Relaxed structures: ScMn2Si2

In ScMn2Si2, every Sc atom was replaced by Y, La or Dy. Each began in the structure of ScMn2Si2, and the atoms and the lattice relaxed within its symmetry.

ScMn2Si2 (I4/mmm), spin-polarized, relaxed in mBEEF (VASP) (doubtful):
{"group": "I4/mmm", "cell": {"a": 3.77, "c": 10.292}, "sites": [["Mn", "4d", 0, 0.5, 0.25], ["Sc", "2a", 0, 0, 0], ["Si", "4e", 0, 0, 0.3864]]}

ScMn2Si2 (I4/mmm), spin-polarized, relaxed in HISS (our DFT code) (doubtful):
{"group": "I4/mmm", "cell": {"a": 3.929, "c": 10.888}, "sites": [["Mn", "4d", 0, 0.5, 0.25], ["Sc", "2a", 0, 0, 0], ["Si", "4e", 0, 0, 0.3959]]}

YMn2Si2 (I4/mmm), spin-polarized, relaxed in mBEEF (VASP) (doubtful):
{"group": "I4/mmm", "cell": {"a": 3.87, "c": 10.41}, "sites": [["Mn", "4d", 0, 0.5, 0.25], ["Si", "4e", 0, 0, 0.3823], ["Y", "2a", 0, 0, 0]]}

LaMn2Si2 (I4/mmm), spin-polarized, relaxed in mBEEF (VASP) (doubtful):
{"group": "I4/mmm", "cell": {"a": 4.184, "c": 10.597}, "sites": [["La", "2a", 0, 0, 0], ["Mn", "4d", 0, 0.5, 0.25], ["Si", "4e", 0, 0, 0.384]]}

LaMn2Si2 (I4/mmm), spin-polarized, relaxed in HISS (our DFT code) (doubtful):
{"group": "I4/mmm", "cell": {"a": 4.247, "c": 10.957}, "sites": [["La", "2a", 0, 0, 0], ["Mn", "4d", 0, 0.5, 0.25], ["Si", "4e", 0, 0, 0.3887]]}

YMn2Si2 (I4/mmm), held on the lattice of ScMn2Si2, spin-polarized, relaxed in PBEsol (our DFT code):
{"group": "I4/mmm", "cell": {"a": 3.727, "c": 10.162}, "sites": [["Mn", "4d", 0, 0.5, 0.25], ["Si", "4e", 0, 0, 0.3815], ["Y", "2a", 0, 0, 0]]}

YMn2Si2 (I4/mmm), held on the lattice of ScMn2Si2, spin-polarized, relaxed in mBEEF (VASP) (doubtful):
{"group": "I4/mmm", "cell": {"a": 3.77, "c": 10.291}, "sites": [["Mn", "4d", 0, 0.5, 0.25], ["Si", "4e", 0, 0, 0.3829], ["Y", "2a", 0, 0, 0]]}

YMn2Si2 (I4/mmm), held on the lattice of ScMn2Si2, spin-polarized, relaxed in r2SCAN (our DFT code) (doubtful):
{"group": "I4/mmm", "cell": {"a": 3.762, "c": 10.388}, "sites": [["Mn", "4d", 0, 0.5, 0.25], ["Si", "4e", 0, 0, 0.3831], ["Y", "2a", 0, 0, 0]]}

YMn2Si2 (I4/mmm), held on the lattice of ScMn2Si2, spin-polarized, relaxed in HSE06 (our DFT code) (doubtful):
{"group": "I4/mmm", "cell": {"a": 3.917, "c": 10.857}, "sites": [["Mn", "4d", 0, 0.5, 0.25], ["Si", "4e", 0, 0, 0.3931], ["Y", "2a", 0, 0, 0]]}
